BAl5N4P2 (P3m1)

BAl5N4P2 was derived from GaAl5N4P2 (P3m1; itself made from AlN by substitution) by replacing Ga by B.

How was it computed?
r2SCAN: meta-GGA DFT (VASP), gave the structure
PBEsol: plane-wave DFT (Quantum ESPRESSO), relaxed for itself
PET-MAD-S 1.6: machine-learned potential, relaxed for itself

Computing times, on virtual CPUs of a shared Intel Xeon server
Method | k-points | One run
r2SCAN (VASP) | 11×11×2 | not given
PBEsol (Quantum ESPRESSO) | 11×11×2 | 66 s on 8 CPUs
MS1 (VASP) | 11×11×2 | not given
r2SCAN+D4 (VASP) | 11×11×2 | not given
HSE06 (VASP) | 10×10×2 | not given
PET-MAD-S 1.6 | n/a | under 1 s on 1 CPU
One run is the wall time to compute the 12-atom cell from scratch, at fixed geometry with those k-points, plus any analysis of its bands, orbitals and charges, which differs between methods. HSE06 (VASP) takes its exact exchange from every second k-point along each axis.

The formation energy's elemental references include orthorhombic P. The density of states is a broadened average over interpolated bands, and can be 20% or more from the value at the Fermi level itself.

Where are the atoms?
The crystal is trigonal (P3m1). Its primitive cell in fractional coordinates:
a, b, c = 3.225, 3.225, 16.122 Å; α, β, γ = 90°, 90°, 120°
N 0.6667 0.3333 0.1052
N 0 0 0.6259
N 0.6667 0.3333 0.4745
N 0 0 0.9543
Al 0 0 0.1392
Al 0.6667 0.3333 0.3567
Al 0 0 0.5083
Al 0.6667 0.3333 0.66
Al 0.6667 0.3333 0.9873
P 0 0 0.2851
P 0.6667 0.3333 0.8085
B 0 0 0.855

What does the calculation predict?
Method | Formation energy (eV/atom) | Volume per atom (Å³) | Bulk modulus (GPa) | Density of states within 0.4 eV of E_F (states/eV per atom)
r2SCAN | −1.081 | 12.10 | n/a | 0.06
PBEsol | −0.951 | 12.11 | n/a | 0.09
PET-MAD-S 1.6 | −1.069 | 12.09 | 156 | n/a

It has no band gap in r2SCAN. It has none in HSE06 either.

What is known of its stability?
At 0 K, PET-MAD-S 1.6 finds no imaginary vibration in a supercell of 48 atoms.